Relaxed structures from a DFT study of S on O's site in GeO2 (P42/mnm)

They can include metastable forms and reference structures, such as a clean host or a free molecule. Learned potentials proposed many of the starting structures, and made any amorphous part.

A periodic cell (Ge78O155S, charge +2), relaxed in r2SCAN:
234
Lattice="0 13.235 2.8701 -13.235 0 2.8701 8.8233 4.4117 11.4803" pbc="T T T"
O -5.278 0.848 1.436
Ge -2.266 2.207 1.426
O -0.821 5.209 1.426
O -0.996 0.775 1.478
O -1.32 3.047 2.843
O 1.343 5.673 2.837
O -7.472 1.349 2.869
O -3.097 1.375 2.882
O 1.409 1.371 2.884
O -10.018 3.069 2.884
O -5.753 3.062 2.871
Ge -4.42 4.415 2.871
Ge -8.758 4.457 2.868
O -3.05 5.746 2.862
O -7.452 5.78 2.871
O -1.343 7.443 2.862
Ge -0.009 8.81 2.867
O -1.434 11.76 2.871
Ge -0.245 13.054 2.888
Ge -0.108 4.468 2.957
S -12.247 1.776 3.068
O -12.424 3.226 3.911
O -9.572 0.76 4.321
Ge -6.599 2.201 4.311
Ge -2.216 2.202 4.314
Ge 2.186 2.19 4.349
O -7.943 3.561 4.327
O -3.541 3.566 4.302
O 0.831 3.557 4.293
O -9.664 5.274 4.309
O -5.265 5.276 4.307
Ge -11.027 6.611 4.297
Ge -6.599 6.636 4.308
Ge -2.237 6.637 4.312
Ge 2.203 6.597 4.308
O 0.853 7.943 4.292
O -7.973 7.956 4.305
O -3.566 7.959 4.297
O -9.697 9.668 4.312
O -5.277 9.667 4.309
O -0.879 9.652 4.303
Ge -6.61 11.004 4.305
Ge -2.266 10.965 4.337
O -3.557 12.365 4.307
O 0.844 12.413 4.28
Ge -10.62 2.163 4.434
O -0.895 5.287 4.357
O -5.746 3.06 5.743
O -1.348 3.061 5.742
O 3.053 3.065 5.747
Ge -4.408 4.412 5.747
O 1.339 5.745 5.737
O -7.451 5.783 5.743
O -3.076 5.763 5.743
O -10.191 7.452 5.741
O -5.756 7.478 5.745
O -1.353 7.476 5.738
O 3.057 7.469 5.737
Ge -8.826 8.813 5.741
Ge -4.42 8.805 5.739
Ge -0.002 8.814 5.737
O -11.914 10.192 5.74
O -7.48 10.161 5.737
O 1.333 10.183 5.724
O -10.156 11.887 5.746
O -5.759 11.873 5.735
O -1.344 11.853 5.733
Ge -8.746 13.18 5.722
Ge -4.419 13.225 5.743
O -10.137 3.138 5.818
Ge -0.004 4.402 5.774
Ge -8.761 4.472 5.757
O -3.085 10.147 5.764
Ge 0.002 13.235 5.753
Ge -6.607 2.205 7.179
O 0.855 3.547 7.19
O 5.27 3.546 7.181
O -7.943 3.568 7.184
O -3.55 3.554 7.181
O -9.668 5.281 7.183
O -5.273 5.268 7.18
O -0.865 5.267 7.186
O 3.542 5.259 7.173
Ge -6.604 6.624 7.191
Ge -2.205 6.616 7.17
Ge 2.204 6.613 7.173
O -7.968 7.957 7.173
O -3.552 7.955 7.168
O 0.861 7.963 7.167
O -9.692 9.668 7.169
O -5.27 9.667 7.171
O -0.858 9.677 7.171
O 3.542 9.678 7.162
Ge -11.023 11.021 7.173
Ge -6.599 11 7.176
Ge -2.198 11.029 7.179
Ge 2.203 11.027 7.167
O -7.924 12.339 7.178
O -3.548 12.377 7.171
O 0.862 12.386 7.173
O -5.276 14.081 7.177
O -0.853 14.102 7.17
O -5.747 3.061 8.616
O -1.353 3.064 8.619
O 3.055 3.061 8.619
Ge -8.817 4.41 8.618
Ge -4.412 4.41 8.616
Ge -0.006 4.41 8.621
Ge 4.399 4.404 8.61
O -7.473 5.76 8.614
O -3.071 5.756 8.601
O 1.338 5.759 8.61
O 5.731 5.763 8.596
O -5.752 7.479 8.615
O -1.342 7.474 8.6
O 3.066 7.469 8.605
Ge -8.827 8.813 8.607
Ge -4.396 8.82 8.591
Ge 0.003 8.825 8.602
Ge 4.399 8.828 8.599
O -7.48 10.164 8.61
O -3.06 10.174 8.606
O 1.346 10.18 8.599
O -10.167 11.886 8.604
O -5.753 11.876 8.611
O -1.345 11.896 8.605
O 3.064 11.898 8.597
Ge -8.75 13.164 8.646
Ge -4.411 13.229 8.612
Ge -0.009 13.235 8.618
Ge 4.405 13.252 8.616
O -7.469 14.576 8.615
O -3.068 14.583 8.612
O 1.333 14.584 8.632
O -0.873 5.272 10.049
O 3.54 5.257 10.046
Ge -6.621 6.62 10.044
Ge -2.216 6.615 10.016
Ge 2.203 6.616 10.04
Ge 6.565 6.617 10.023
O -7.967 7.967 10.043
O -3.543 7.971 10.022
O 0.882 7.984 10.032
O 5.257 7.975 10.037
O -5.272 9.678 10.016
O -0.845 9.699 10.034
O 3.549 9.693 10.037
Ge -6.608 11.014 10.043
Ge -2.199 11.04 10.039
Ge 2.206 11.044 10.026
O -3.547 12.384 10.044
O 0.858 12.383 10.045
O 5.254 12.381 10.046
O -9.663 14.093 10.034
O -5.27 14.09 10.046
O -0.867 14.095 10.05
O 3.539 14.097 10.044
O -3.548 3.57 10.066
O 0.848 3.553 10.055
O -5.272 5.27 10.054
O -7.947 12.359 10.077
Ge -2.213 15.439 10.053
Ge 2.2 15.442 10.063
O -1.286 7.506 11.412
O 7.463 7.456 11.439
Ge -4.419 8.842 11.425
Ge -4.414 4.429 11.489
Ge -0.014 4.421 11.476
Ge 4.391 4.394 11.479
O -3.059 5.81 11.494
O 1.33 5.769 11.485
O 5.726 5.757 11.473
O -5.753 7.463 11.48
O 3.073 7.468 11.473
Ge 4.395 8.832 11.47
Ge 0.045 8.864 11.461
O -7.488 10.172 11.471
O -3.071 10.198 11.458
O 1.361 10.194 11.472
O 5.769 10.16 11.478
O -5.76 11.887 11.475
O -1.341 11.892 11.479
O 3.062 11.893 11.471
Ge -4.412 13.231 11.48
Ge -0.008 13.239 11.484
Ge 4.385 13.234 11.476
O -7.475 14.586 11.482
O -3.074 14.588 11.492
O 1.335 14.583 11.488
O 5.737 14.562 11.453
Ge -2.083 6.749 12.833
O -3.509 8.085 12.831
O -5.366 5.204 12.912
Ge 2.213 6.622 12.91
O 0.897 7.996 12.899
O 5.267 7.98 12.908
O -5.313 9.707 12.854
O -0.852 9.677 12.908
O 3.553 9.69 12.913
Ge -2.2 11.028 12.901
Ge 2.213 11.047 12.905
Ge 6.593 11.041 12.908
Ge -6.651 11.054 12.9
O -3.548 12.375 12.921
O 0.856 12.377 12.917
O 5.257 12.373 12.907
O -5.277 14.079 12.918
O -0.87 14.094 12.926
O 3.537 14.09 12.91
O 7.941 14.063 12.913
Ge -6.607 15.443 12.911
Ge -2.212 15.444 12.924
Ge 2.19 15.438 12.921
Ge 6.556 15.378 12.883
O 5.261 16.773 12.913
O -0.882 5.268 12.952
Ge -4.472 8.908 14.245
O -1.352 11.875 14.347
O 3.065 11.892 14.346
Ge -4.413 13.23 14.35
Ge 4.388 13.228 14.343
O 5.72 14.546 14.349
O -3.066 10.15 14.351
O -5.751 11.859 14.35
Ge -0.007 13.231 14.351
O -3.087 14.607 14.371
O 1.339 14.573 14.355
O -5.751 16.27 14.367
O -1.362 16.311 14.368
O 3.059 16.284 14.352
O -3.554 12.366 15.787
Ge -2.203 15.442 15.797
O 0.867 16.779 15.76
O -3.541 16.874 15.85

A periodic cell (Ge78O155S, charge +1, atomic moments summing to 0.7 μB), relaxed in r2SCAN:
234
Lattice="0 13.235 2.8701 -13.235 0 2.8701 8.8233 4.4117 11.4803" pbc="T T T"
O -0.921 0.796 1.444
O -5.267 0.86 1.435
Ge -2.219 2.211 1.439
O -0.859 5.27 1.436
S -11.944 1.273 2.87
O -7.464 1.361 2.868
O -3.074 1.356 2.874
O 1.373 1.374 2.898
O -10.113 3.124 2.87
O -5.753 3.073 2.867
O -1.329 3.052 2.862
Ge -4.409 4.418 2.869
Ge -0.003 4.426 2.881
Ge -8.782 4.454 2.87
O -7.459 5.776 2.87
O -3.063 5.758 2.865
O 1.354 5.768 2.876
O -5.761 7.476 2.87
O -1.352 7.473 2.866
Ge -4.433 8.803 2.87
Ge -0.008 8.815 2.869
O -3.111 10.124 2.87
O -1.478 11.759 2.87
Ge -0.247 12.991 2.87
O -9.638 0.902 4.317
Ge -6.606 2.217 4.307
Ge -2.206 2.211 4.306
O -12.337 3.596 4.319
O -7.952 3.57 4.318
O -3.548 3.56 4.301
O 0.863 3.561 4.312
O -9.666 5.284 4.319
O -5.268 5.276 4.305
O -0.861 5.273 4.307
Ge -11.02 6.629 4.312
Ge -6.605 6.629 4.311
Ge -2.211 6.619 4.3
Ge 2.212 6.627 4.311
O -7.959 7.968 4.308
O -3.564 7.955 4.31
O 0.858 7.97 4.303
O -9.674 9.691 4.312
O -5.28 9.672 4.313
O -0.875 9.672 4.306
Ge -6.615 11.023 4.311
Ge -2.282 10.955 4.344
O 0.791 12.313 4.314
O -3.566 12.36 4.311
Ge 2.195 2.197 4.356
Ge -10.89 2.349 4.43
O -5.75 3.07 5.741
O -1.343 3.066 5.739
Ge -4.407 4.415 5.739
Ge 0.003 4.417 5.743
O -7.457 5.781 5.748
O -3.062 5.758 5.734
O 1.352 5.765 5.74
O -10.167 7.488 5.746
O -5.76 7.476 5.75
O -1.347 7.478 5.732
O 3.066 7.49 5.744
Ge -8.815 8.825 5.745
Ge -4.428 8.806 5.748
Ge 0 8.822 5.739
O -11.893 10.172 5.738
O -7.478 10.176 5.746
O 1.355 10.163 5.739
O -10.203 11.937 5.738
O -5.763 11.89 5.744
O -1.371 11.869 5.736
Ge -8.789 13.245 5.74
Ge -4.415 13.237 5.745
O -10.118 3.121 5.84
O 3.067 3.068 5.758
Ge -8.774 4.462 5.761
O -3.092 10.145 5.776
Ge -0.002 13.236 5.752
Ge -6.61 2.211 7.174
Ge -2.204 2.209 7.175
O -7.938 3.576 7.189
O -3.551 3.553 7.172
O 0.862 3.557 7.178
O 5.272 3.554 7.179
O -9.659 5.298 7.19
O -5.269 5.272 7.175
O -0.855 5.274 7.172
O 3.555 5.273 7.178
Ge -6.607 6.626 7.194
Ge -2.202 6.62 7.158
Ge 2.21 6.622 7.175
O -7.959 7.97 7.182
O -3.557 7.957 7.178
O 0.86 7.966 7.172
O -9.674 9.694 7.172
O -5.277 9.677 7.182
O -0.858 9.685 7.172
O 3.561 9.693 7.172
Ge -11.026 11.017 7.174
Ge -6.612 11.028 7.18
Ge -2.203 11.035 7.186
Ge 2.209 11.033 7.167
O -7.966 12.378 7.177
O -3.556 12.377 7.177
O 0.856 12.38 7.175
O -5.271 14.097 7.177
O -0.858 14.095 7.175
O -5.75 3.064 8.609
O -1.346 3.069 8.611
O 3.065 3.065 8.619
Ge -8.817 4.419 8.619
Ge -4.411 4.408 8.604
Ge 0.005 4.415 8.607
Ge 4.411 4.412 8.611
O -7.468 5.766 8.621
O -3.065 5.752 8.585
O 1.353 5.764 8.61
O 5.752 5.766 8.611
O -5.75 7.479 8.622
O -1.345 7.479 8.592
O 3.077 7.478 8.606
Ge -8.817 8.828 8.613
Ge -4.405 8.828 8.61
Ge 0.007 8.83 8.602
Ge 4.416 8.83 8.607
O -7.476 10.178 8.612
O -3.059 10.174 8.614
O 1.354 10.179 8.599
O -10.186 11.911 8.597
O -5.758 11.892 8.612
O -1.349 11.898 8.612
O 3.066 11.897 8.598
Ge -8.811 13.236 8.619
Ge -4.409 13.239 8.612
Ge -0.005 13.235 8.617
Ge 4.415 13.242 8.611
O -7.47 14.591 8.612
O -3.062 14.585 8.609
O 1.339 14.581 8.636
O -3.553 3.554 10.045
O 0.861 3.551 10.044
O -5.267 5.269 10.046
O -0.851 5.275 10.038
O 3.559 5.27 10.047
Ge -2.214 6.607 9.995
Ge 2.215 6.624 10.039
Ge 6.605 6.622 10.047
O -7.954 7.973 10.049
O -3.546 7.971 10.04
O 0.886 7.987 10.031
O 5.281 7.973 10.048
O -5.269 9.684 10.044
O -0.836 9.709 10.032
O 3.558 9.689 10.039
Ge -6.614 11.033 10.046
Ge -2.202 11.037 10.047
Ge 2.213 11.04 10.027
O -7.963 12.378 10.047
O -3.551 12.38 10.046
O 0.859 12.378 10.045
O 5.264 12.37 10.039
O -5.267 14.097 10.046
O -0.86 14.096 10.049
O 3.545 14.09 10.043
Ge -6.614 6.622 10.054
O -9.676 14.101 10.05
Ge 2.208 15.444 10.063
O -1.292 7.531 11.381
O 5.733 14.555 11.445
Ge -4.412 4.409 11.468
Ge 0.014 4.41 11.469
Ge 4.402 4.403 11.482
O -3.037 5.784 11.452
O 1.357 5.766 11.474
O 5.761 5.753 11.483
O 7.523 7.446 11.482
O -5.737 7.462 11.494
O 3.076 7.481 11.475
Ge -4.411 8.836 11.472
Ge 4.413 8.833 11.476
Ge 0.05 8.873 11.46
O -7.469 10.171 11.479
O -3.055 10.175 11.479
O 1.369 10.19 11.473
O 5.764 10.169 11.475
O -5.755 11.889 11.479
O -1.343 11.897 11.48
O 3.063 11.887 11.471
Ge -4.408 13.238 11.479
Ge 0.002 13.24 11.482
Ge 4.393 13.218 11.473
O -7.473 14.587 11.476
O -3.062 14.586 11.482
O 1.345 14.585 11.486
Ge -2.066 6.758 12.79
O -5.332 5.206 12.907
O -0.813 5.312 12.901
Ge 2.217 6.628 12.909
O -3.512 8.005 12.905
O 0.871 7.981 12.902
O 5.278 7.974 12.909
O -5.268 9.681 12.914
O -0.841 9.695 12.903
O 3.556 9.689 12.913
Ge -6.619 11.035 12.911
Ge -2.196 11.04 12.914
Ge 2.216 11.042 12.91
Ge 6.611 11.033 12.91
O -3.55 12.375 12.914
O 0.863 12.379 12.916
O 5.259 12.367 12.908
O -5.27 14.091 12.914
O -0.853 14.1 12.92
O 3.542 14.083 12.911
O 7.949 14.081 12.91
Ge -6.612 15.444 12.904
Ge -2.201 15.441 12.914
Ge 2.206 15.436 12.92
Ge 6.542 15.364 12.876
O 5.26 16.771 12.914
O -5.757 11.884 14.347
Ge -4.41 13.232 14.346
O -3.056 14.573 14.346
Ge -4.404 8.857 14.351
O -3.05 10.181 14.352
O -1.34 11.893 14.354
Ge 0.005 13.239 14.352
O 1.346 14.584 14.356
O -5.78 16.277 14.355
O -1.361 16.319 14.359
O 3.06 16.295 14.355
O -3.552 12.38 15.786
Ge -2.202 15.428 15.782
O -3.62 16.723 15.776
O 0.858 16.788 15.785

A periodic cell (Ge32O63S), relaxed in r2SCAN:
96
Lattice="0 8.8233 -5.7402 8.8233 0 -5.7402 -8.8233 0 -5.7402" pbc="T T T"
O 0.742 7.848 -15.762
O 3.042 7.506 -14.37
Ge 0 8.814 -14.351
O -1.38 7.469 -14.349
O 0.865 3.582 -12.938
O -0.859 5.277 -12.919
Ge -2.206 6.624 -12.909
Ge 2.209 6.62 -12.93
O -3.557 7.949 -12.915
O 5.252 7.942 -12.925
O 0.848 7.95 -12.918
O -1.321 3.046 -11.489
O 3.088 3.142 -11.488
Ge 0.006 4.426 -11.488
O -3.056 5.75 -11.488
O 1.361 5.757 -11.488
O 7.358 7.399 -11.489
O -5.765 7.485 -11.489
O -1.347 7.482 -11.488
O 3.058 7.482 -11.488
Ge 8.582 8.678 -11.489
Ge -0.008 8.816 -11.489
Ge -2.208 2.212 -10.053
O -3.551 3.554 -10.065
O -5.263 5.289 -10.061
O -0.86 5.277 -10.057
Ge -6.632 6.621 -10.052
Ge -2.206 6.623 -10.066
O -3.557 7.949 -10.061
O 5.253 7.942 -10.051
O 0.847 7.95 -10.058
O -0.927 0.81 -10.026
Ge 2.274 2.32 -9.967
O 0.866 3.583 -10.038
O 5.269 3.552 -10.038
O 3.57 5.292 -10.038
Ge 2.21 6.621 -10.047
Ge 6.573 6.573 -10.019
O -5.749 3.108 -8.684
Ge -4.392 0.001 -8.619
O -3.047 1.349 -8.629
O 1.365 1.348 -8.588
O -1.339 3.069 -8.624
O 3.075 3.11 -8.55
Ge -4.4 4.428 -8.633
Ge -0.005 4.424 -8.614
Ge 4.424 4.429 -8.604
O -7.457 5.736 -8.614
O -3.068 5.74 -8.645
O 1.366 5.736 -8.622
O 5.756 5.741 -8.591
O -1.38 7.469 -8.627
O 3.042 7.506 -8.606
Ge -0.001 8.814 -8.626
Ge -6.551 2.317 -7.266
O -5.149 0.937 -7.225
O -0.854 0.859 -7.183
O 3.566 0.867 -7.178
Ge -2.203 2.208 -7.19
Ge 2.193 2.191 -7.157
Ge 6.615 2.212 -7.185
O -3.555 3.552 -7.198
O 0.849 3.55 -7.179
O 5.273 3.555 -7.171
O -5.254 5.29 -7.198
O -0.868 5.274 -7.183
O 3.562 5.29 -7.175
Ge -2.252 6.572 -7.217
Ge 2.192 6.62 -7.185
O 0.743 7.848 -7.215
S -7.308 1.045 -5.75
Ge -4.401 0.023 -5.747
Ge 4.405 0 -5.748
O -3.031 1.343 -5.748
O 1.342 1.329 -5.748
O 5.768 1.336 -5.749
O -1.353 3.074 -5.749
O 3.055 3.068 -5.747
Ge -4.4 4.424 -5.747
Ge -0.004 4.407 -5.748
Ge 4.407 4.42 -5.748
O -3.077 5.731 -5.748
O 1.352 5.744 -5.748
O -5.149 0.938 -4.27
O -0.854 0.859 -4.313
O 3.566 0.867 -4.318
Ge -2.203 2.208 -4.307
Ge 2.193 2.19 -4.338
O 0.849 3.55 -4.317
O -0.868 5.274 -4.314
Ge -4.393 0.001 -2.877
O -3.047 1.349 -2.868
O 1.365 1.347 -2.907
O -1.339 3.07 -2.873
Ge -0.005 4.424 -2.882
O -0.927 0.811 -1.471

A periodic cell (Ge32O63S, charge +2), relaxed in HSE06:
96
Lattice="0 8.8233 -5.7402 8.8233 0 -5.7402 -8.8233 0 -5.7402" pbc="T T T"
O 0.842 8.017 -15.81
O 1.338 5.812 -14.381
O -1.349 7.458 -14.351
O 0.905 3.678 -13.011
O -0.889 5.286 -12.964
Ge -2.195 6.643 -12.911
Ge 2.211 6.613 -12.926
O 5.279 7.94 -12.886
O -3.546 7.974 -12.933
O 0.866 7.973 -12.912
Ge -0.045 4.482 -11.591
O -1.363 3.038 -11.527
Ge -4.409 4.422 -11.483
O 1.341 5.748 -11.478
O -3.027 5.769 -11.478
O 5.73 5.764 -11.465
O 7.393 7.38 -11.467
O -5.746 7.483 -11.473
O -1.315 7.452 -11.474
O 3.054 7.457 -11.479
Ge 8.589 8.654 -11.461
Ge -4.337 8.774 -11.497
Ge 0.007 8.816 -11.47
S 1.023 1.779 -11.278
O 0.812 3.207 -10.481
Ge -2.253 2.205 -10.055
O -3.536 3.578 -10.061
O -0.793 5.187 -10.052
O -5.255 5.275 -10.056
Ge -6.602 6.626 -10.051
Ge -2.182 6.627 -10.051
O -0.979 0.785 -10.001
O 5.285 3.568 -10.016
O 3.551 5.266 -10.032
Ge 2.2 6.611 -10.043
Ge 6.564 6.597 -10.005
O -3.506 7.939 -10.038
O 0.864 7.971 -10.025
O 5.243 7.971 -10.028
Ge 2.637 2.147 -9.91
O -5.699 3.084 -8.672
Ge 0.01 0.008 -8.595
O 5.748 1.345 -8.612
O -3.098 1.386 -8.595
O 1.419 1.375 -8.589
O -1.307 3.047 -8.638
Ge -4.381 4.437 -8.624
Ge 4.448 4.468 -8.595
O -3.04 5.749 -8.633
O 1.325 5.711 -8.62
O 5.746 5.784 -8.587
O -1.32 7.417 -8.597
O -5.742 7.472 -8.613
O 3.028 7.465 -8.591
Ge -4.347 8.753 -8.567
O 3.097 3.123 -8.541
Ge -0.11 4.48 -8.508
Ge -6.492 2.333 -7.265
O 3.57 0.836 -7.174
O -0.849 0.853 -7.174
Ge -2.202 2.204 -7.174
Ge 6.576 2.206 -7.188
O -3.508 3.59 -7.194
O 0.835 3.576 -7.189
O 5.269 3.579 -7.172
O -5.266 5.257 -7.188
O 3.559 5.284 -7.162
Ge -2.263 6.586 -7.19
Ge 2.209 6.613 -7.16
O -5.292 0.851 -7.14
Ge 2.185 2.185 -7.138
O -0.909 5.274 -7.12
O 0.858 8.03 -7.119
Ge 4.382 0 -5.722
O -3.054 1.347 -5.739
O 5.729 1.348 -5.74
O 1.334 1.351 -5.728
O -1.341 3.049 -5.739
O -5.602 3.057 -5.726
O 3.052 3.054 -5.744
Ge -4.368 4.438 -5.737
Ge -0.001 4.401 -5.72
O 1.331 5.787 -5.742
O -5.151 0.76 -4.286
O -0.855 0.838 -4.295
O 3.53 0.847 -4.294
Ge -2.19 2.204 -4.299
Ge 2.192 2.201 -4.321
O 0.869 3.573 -4.322
O -0.884 5.258 -4.313
Ge 0.011 0.017 -2.857
Ge 4.386 0.015 -2.867
O 1.359 1.4 -2.861
O -1.336 3.039 -2.867
Ge -0.006 4.431 -2.918
O -0.942 0.782 -1.439

A periodic cell (Ge32O63S, charge +1, net moment 1 μB), relaxed in HSE06:
96
Lattice="0 8.8233 -5.7402 8.8233 0 -5.7402 -8.8233 0 -5.7402" pbc="T T T"
O 0.785 7.908 -15.779
O 3.044 7.492 -14.364
O -1.371 7.455 -14.349
O 0.896 3.589 -12.928
O -0.852 5.264 -12.914
Ge -2.193 6.632 -12.902
Ge 2.209 6.621 -12.923
O 5.256 7.949 -12.92
O -3.561 7.971 -12.914
O 0.852 7.969 -12.918
O -1.299 3.026 -11.481
O 3.11 3.114 -11.481
Ge -4.403 4.422 -11.481
Ge 0.011 4.441 -11.481
O -3.046 5.777 -11.481
O 1.358 5.772 -11.481
O 7.354 7.357 -11.481
O -5.801 7.529 -11.482
O -1.343 7.482 -11.481
O 3.059 7.47 -11.481
Ge 8.572 8.577 -11.481
Ge -0.004 8.82 -11.481
Ge 4.404 8.817 -11.481
O -3.535 3.575 -10.063
O -5.25 5.291 -10.063
Ge -2.193 6.632 -10.06
O -0.913 0.79 -10.04
Ge -2.213 2.208 -10.048
O 0.896 3.591 -10.034
O 5.27 3.564 -10.026
O -0.852 5.264 -10.049
O 3.563 5.272 -10.027
Ge -6.617 6.612 -10.048
Ge 2.21 6.621 -10.04
Ge 6.559 6.56 -10.006
O 5.256 7.949 -10.043
O -3.561 7.972 -10.049
O 0.852 7.969 -10.045
Ge 2.343 2.349 -9.915
O -5.715 3.111 -8.705
Ge 0 0.001 -8.601
O -3.064 1.359 -8.615
O 1.378 1.379 -8.584
O 5.758 1.359 -8.607
O -1.333 3.047 -8.624
Ge -4.381 4.444 -8.632
Ge -0.002 4.419 -8.605
Ge 4.442 4.444 -8.59
O -7.465 5.757 -8.614
O -3.067 5.757 -8.644
O 1.358 5.758 -8.608
O 5.756 5.756 -8.578
O -1.371 7.456 -8.614
O 3.045 7.492 -8.598
O 3.108 3.111 -8.518
Ge -6.479 2.347 -7.307
O -5.23 0.9 -7.19
O -0.855 0.853 -7.178
O 3.562 0.855 -7.17
Ge -2.203 2.211 -7.183
Ge 6.61 2.208 -7.174
O -3.553 3.564 -7.196
O 0.852 3.563 -7.17
O 5.288 3.575 -7.159
O -5.26 5.273 -7.196
O -0.875 5.258 -7.179
O 3.574 5.291 -7.159
Ge -2.265 6.56 -7.216
Ge 2.206 6.612 -7.175
O 0.785 7.907 -7.184
Ge 2.192 2.193 -7.14
Ge -4.383 0.013 -5.741
S -7.53 1.273 -5.741
O 1.341 1.341 -5.741
O 5.766 1.346 -5.741
O -3.05 1.359 -5.741
O -1.355 3.061 -5.741
O 3.057 3.06 -5.741
Ge -4.395 4.429 -5.741
Ge -0.008 4.405 -5.741
O -3.092 5.732 -5.741
O 1.346 5.766 -5.741
O -5.231 0.899 -4.294
O -0.855 0.853 -4.304
O 3.563 0.855 -4.313
Ge -2.203 2.211 -4.3
Ge 2.192 2.193 -4.343
O 0.852 3.563 -4.312
O -0.875 5.258 -4.303
Ge -4.406 0 -2.865
Ge 0 0.001 -2.881
Ge 4.418 0 -2.877
O 1.378 1.378 -2.898
O -1.333 3.047 -2.858
Ge -0.002 4.419 -2.877
O -0.913 0.79 -1.442

A periodic cell (Ge32O63S), relaxed in HSE06:
96
Lattice="0 8.8233 -5.7402 8.8233 0 -5.7402 -8.8233 0 -5.7402" pbc="T T T"
O 0.799 7.897 -15.766
Ge 0.001 4.431 -14.359
O -1.366 7.438 -14.347
Ge -0.011 8.822 -14.35
O 0.918 3.672 -12.97
O -0.872 5.266 -12.916
Ge -2.2 6.616 -12.91
Ge 2.208 6.62 -12.929
O -3.553 7.966 -12.918
O 0.851 7.972 -12.923
O 5.269 7.956 -12.923
S 1.087 1.493 -11.486
O -1.339 3.048 -11.488
Ge 0.022 4.422 -11.489
O -3.068 5.772 -11.488
O 1.35 5.793 -11.488
O -5.782 7.499 -11.488
O -1.348 7.472 -11.488
O 3.068 7.468 -11.488
Ge -0.01 8.814 -11.488
Ge 4.406 8.82 -11.488
Ge -2.202 2.191 -10.053
O -3.542 3.565 -10.062
O -5.264 5.27 -10.065
O -0.872 5.266 -10.061
Ge -6.615 6.616 -10.053
Ge -2.2 6.616 -10.067
O -3.553 7.966 -10.058
O 0.851 7.972 -10.054
O 5.269 7.956 -10.053
O -0.96 0.749 -10.016
Ge 2.325 2.275 -9.961
O 5.284 3.572 -10.036
O 0.918 3.672 -10.007
O 3.559 5.268 -10.037
Ge 2.208 6.62 -10.047
Ge 6.573 6.572 -10.02
O -5.722 3.075 -8.679
O -3.078 1.367 -8.615
O 1.359 1.368 -8.579
O 5.745 1.367 -8.621
O -1.33 3.041 -8.628
O 3.102 3.075 -8.558
Ge -4.393 4.427 -8.633
Ge 0.001 4.432 -8.617
Ge 4.43 4.427 -8.603
O -7.468 5.781 -8.628
O -3.079 5.758 -8.64
O 1.354 5.781 -8.608
O 5.744 5.757 -8.596
O -1.366 7.438 -8.629
O -5.76 7.482 -8.624
O 3.063 7.482 -8.612
Ge -4.398 8.818 -8.614
Ge -0.011 8.822 -8.627
Ge 4.425 8.818 -8.622
Ge -6.498 2.275 -7.276
O -0.868 0.844 -7.178
O 3.559 0.846 -7.178
O -5.228 0.868 -7.202
Ge -2.205 2.21 -7.188
Ge 2.189 2.191 -7.156
Ge 6.622 2.19 -7.183
O -3.539 3.572 -7.2
O 0.86 3.569 -7.176
O 5.281 3.564 -7.174
O -5.265 5.268 -7.2
O -0.876 5.252 -7.185
O 3.559 5.27 -7.171
Ge -2.25 6.572 -7.217
Ge 2.208 6.616 -7.184
O 0.799 7.897 -7.21
Ge -4.398 0.007 -5.748
O 1.335 1.344 -5.748
O -3.062 1.363 -5.748
O 5.754 1.35 -5.748
O 3.059 3.048 -5.748
O -5.684 3.098 -5.748
O -1.348 3.056 -5.748
Ge -4.4 4.424 -5.748
Ge 0 4.404 -5.748
Ge 4.42 4.408 -5.748
O -3.089 5.746 -5.748
O 1.341 5.77 -5.748
O -1.422 7.369 -5.748
Ge -0.151 8.583 -5.748
O -0.868 0.844 -4.318
O 3.559 0.846 -4.318
O -5.228 0.868 -4.294
Ge -2.205 2.21 -4.308
Ge 2.188 2.191 -4.34
O 0.86 3.569 -4.32
O -0.876 5.252 -4.311
O 1.359 1.368 -2.917
O -1.33 3.041 -2.868
O -0.96 0.749 -1.481
